Tetragonal Y2PdZn from first principles

This crystal was modelled from Y2NiZn (P4/mmm) by replacing Ni by Pd.

Our DFT code relaxed the cell in r2SCAN, with our DFT code's soft PAW datasets, plane waves to 500 eV, Gaussian smearing of 0.1 eV. A copy was also relaxed with the hybrid HSE06 (our DFT code), PBEsol (our DFT code) and the machine-learned potential SevenNet-l3i5.

Computing times, on virtual CPUs of a shared AMD EPYC server
Method | k-points | One run
r2SCAN (our DFT code) | 10×10×5 | 29 s on 1 CPU
PBEsol (our DFT code) | 10×10×5 | 21 s on 1 CPU
r2SCAN-L (VASP) | 10×10×5 | not given
r2SCAN+rVV10 (our DFT code) | 10×10×5 | 19 s on 1 CPU
HSE06 (our DFT code) | 8×8×4 | 51 s on 2 CPUs
SevenNet-l3i5 | n/a | under 1 s on 1 CPU
PBEsol+DMFT (w2dynamics) | 14×14×8 | not given
One run is the wall time to compute the 4-atom cell from scratch, at fixed geometry with those k-points, plus any analysis of its bands, orbitals and charges, which differs between methods. DMFT's k-points and times are for primitive cells, which can have fewer atoms, and one run covers its bands and all the iterations of its loop.

HSE06 tends to make a metal's bands too wide and its moments too large, so a GGA is often nearer to measurement. The density of states is a broadened average over interpolated bands, and can be 20% or more from the value at the Fermi level itself.

The crystal is tetragonal (P4/mmm). Its primitive cell in extended XYZ format, in Å:
4
Lattice="3.5451 0 0 0 3.5451 0 0 0 7.008" pbc="T T T"
Pd 1.773 1.773 0
Zn 1.773 1.773 3.504
Y 0 0 1.704
Y 0 0 5.305

At 0 K, PBEsol finds no imaginary vibration at the zone centre.

Formation energy (eV/atom): r2SCAN gives −0.661, HSE06 gives −0.718, PBEsol gives −0.618, SevenNet-l3i5 gives −0.644
Volume per atom (Å³): r2SCAN gives 22.02, HSE06 gives 22.21, PBEsol gives 21.30, SevenNet-l3i5 gives 22.46
Bulk modulus (GPa): r2SCAN gives 77, HSE06 gives 75, PBEsol gives 80, SevenNet-l3i5 gives 75
Density of states at E_F (states/eV per atom): r2SCAN gives 0.58, HSE06 gives 0.49, PBEsol gives 0.65
Shear modulus (GPa): r2SCAN gives 35, HSE06 gives 35, PBEsol gives 35, SevenNet-l3i5 gives 20
Debye temperature from elasticity (K): r2SCAN gives 272, HSE06 gives 275, PBEsol gives 273, SevenNet-l3i5 gives 209
Highest phonon at Γ (cm⁻¹): HSE06 gives 174, PBEsol gives 177, SevenNet-l3i5 gives 162

It has no band gap in r2SCAN, and the states at the Fermi level are mainly Y d. It has none in HSE06 either. Dynamical mean-field theory (PBEsol+DMFT in w2dynamics; U = 5.1 eV and J = 0.7 eV on Pd d) describes the paramagnet at 600 K. Such results depend on U and J. The paramagnet is a Fermi liquid. It has a mass enhancement of 1.0 and no large unscreened d moment.